Relaxed structures: InAlN2

In strained InAlN2, one Al atom in 9 was replaced by Fe or Sn. All runs used one cell of 36 atoms, in which the atoms and the lattice normal to the strained plane relaxed.

Fe substituting for Al in InAlN2 (P3m1), under +1.6% of biaxial strain in the (0001) plane (on the ordered crystal's own axes), 1 in 9, spin-polarized, relaxed in PBEsol (VASP):
{"group": "R3m", "cell": {"a": 10.08, "c": 16.2}, "sites": [["Al", "3a", 0, 0, 0.1654], ["Al", "3a", 0, 0, 0.499], ["Al", "18c", 0.0005, 0.3346, 0.8322], ["Fe", "3a", 0, 0, 0.8348], ["In", "9b", 0.1101, 0.5551, 0.3327], ["In", "9b", 0.1108, 0.5554, 0.6661], ["In", "9b", 0.111, 0.2221, 0.3324], ["N", "3a", 0, 0, 0.0498], ["N", "3a", 0, 0, 0.3834], ["N", "3a", 0, 0, 0.7176], ["N", "9b", 0.1026, 0.5513, 0.5319], ["N", "9b", 0.111, 0.2221, 0.5312], ["N", "9b", 0.1111, 0.2222, 0.1977], ["N", "18c", 0.0003, 0.3333, 0.3834]]}

Sn substituting for Al in InAlN2 (P3m1), under +1.6% of biaxial strain in the (0001) plane (on the ordered crystal's own axes), 1 in 9, relaxed in PBEsol (VASP):
{"group": "R3m", "cell": {"a": 10.08, "c": 16.398}, "sites": [["Al", "3a", 0, 0, 0.1658], ["Al", "3a", 0, 0, 0.498], ["Al", "18c", 0.0001, 0.3378, 0.8318], ["In", "9b", 0.1063, 0.5532, 0.3298], ["In", "9b", 0.1091, 0.5546, 0.6688], ["In", "9b", 0.1111, 0.5556, 0.999], ["N", "3a", 0, 0, 0.0509], ["N", "3a", 0, 0, 0.3835], ["N", "3a", 0, 0, 0.7084], ["N", "9b", 0.0928, 0.5464, 0.5347], ["N", "9b", 0.1107, 0.5553, 0.1969], ["N", "9b", 0.1111, 0.5555, 0.8648], ["N", "18c", 0.0019, 0.3345, 0.3844], ["Sn", "3a", 0, 0, 0.8341]]}
